Relaxed structures: BeO

In BeO, one Be atom in 16 was replaced by Li, Zn or Ga. All runs used one cell of 32 atoms, in which the atoms and the lattice relaxed.

Li substituting for Be in BeO (P42/mnm), 1 in 16, spin-polarized, relaxed in r2SCAN (VASP):
{"group": "Imm2", "cell": {"a": 6.529, "b": 10.856, "c": 6.583}, "sites": [["Be", "2a", 0, 0, 0.3247], ["Be", "2a", 0, 0, 0.6707], ["Be", "2b", 0, 0.5, 0.325], ["Be", "4d", 0, 0.2497, 0.6762], ["Be", "4d", 0, 0.2502, 0.3276], ["Be", "8e", 0.173, 0.3731, 0.0014], ["Be", "8e", 0.1737, 0.1257, 0.9994], ["Li", "2b", 0, 0.5, 0.6846], ["O", "4c", 0.1902, 0, 0.4972], ["O", "4c", 0.2012, 0.5, 0.4774], ["O", "4d", 0, 0.1232, 0.8075], ["O", "4d", 0, 0.1251, 0.1879], ["O", "4d", 0, 0.3612, 0.8259], ["O", "4d", 0, 0.3743, 0.1924], ["O", "8e", 0.1878, 0.2509, 0.502]]}

Li substituting for Be in BeO (P42/mnm), 1 in 16, spin-polarized, relaxed in PBEsol (VASP):
{"group": "Imm2", "cell": {"a": 6.535, "b": 10.881, "c": 6.575}, "sites": [["Be", "2a", 0, 0, 0.3242], ["Be", "2a", 0, 0, 0.671], ["Be", "2b", 0, 0.5, 0.3281], ["Be", "4d", 0, 0.2496, 0.6759], ["Be", "4d", 0, 0.2499, 0.3274], ["Be", "8e", 0.1732, 0.3732, 0.0023], ["Be", "8e", 0.1736, 0.125, 0.9979], ["Li", "2b", 0, 0.5, 0.6847], ["O", "4c", 0.1901, 0, 0.4971], ["O", "4c", 0.201, 0.5, 0.4788], ["O", "4d", 0, 0.1235, 0.8069], ["O", "4d", 0, 0.1251, 0.1875], ["O", "4d", 0, 0.3612, 0.8262], ["O", "4d", 0, 0.3744, 0.1927], ["O", "8e", 0.1878, 0.2509, 0.5016]]}

Zn substituting for Be in BeO (P42/mnm), 1 in 16, relaxed in r2SCAN (VASP):
{"group": "Imm2", "cell": {"a": 6.563, "b": 10.898, "c": 6.655}, "sites": [["Be", "2a", 0, 0, 0.3226], ["Be", "2a", 0, 0, 0.6707], ["Be", "2b", 0, 0.5, 0.3196], ["Be", "4d", 0, 0.2465, 0.6751], ["Be", "4d", 0, 0.2494, 0.328], ["Be", "8e", 0.1711, 0.1252, 0.9922], ["Be", "8e", 0.1748, 0.3706, 0.0086], ["O", "4c", 0.1916, 0, 0.4968], ["O", "4c", 0.2027, 0.5, 0.474], ["O", "4d", 0, 0.1234, 0.8057], ["O", "4d", 0, 0.125, 0.1857], ["O", "4d", 0, 0.3556, 0.8337], ["O", "4d", 0, 0.3737, 0.1934], ["O", "8e", 0.1864, 0.2518, 0.5033], ["Zn", "2b", 0, 0.5, 0.686]]}

Zn substituting for Be in BeO (P42/mnm), 1 in 16, relaxed in PBEsol (VASP):
{"group": "Imm2", "cell": {"a": 6.564, "b": 10.911, "c": 6.656}, "sites": [["Be", "2a", 0, 0, 0.3229], ["Be", "2a", 0, 0, 0.6705], ["Be", "2b", 0, 0.5, 0.3203], ["Be", "4d", 0, 0.2466, 0.6743], ["Be", "4d", 0, 0.2493, 0.3282], ["Be", "8e", 0.1707, 0.1254, 0.9924], ["Be", "8e", 0.1748, 0.3709, 0.009], ["O", "4c", 0.1912, 0, 0.497], ["O", "4c", 0.2027, 0.5, 0.4736], ["O", "4d", 0, 0.1235, 0.8058], ["O", "4d", 0, 0.1251, 0.1855], ["O", "4d", 0, 0.3557, 0.8337], ["O", "4d", 0, 0.3737, 0.1933], ["O", "8e", 0.1863, 0.2518, 0.503], ["Zn", "2b", 0, 0.5, 0.686]]}
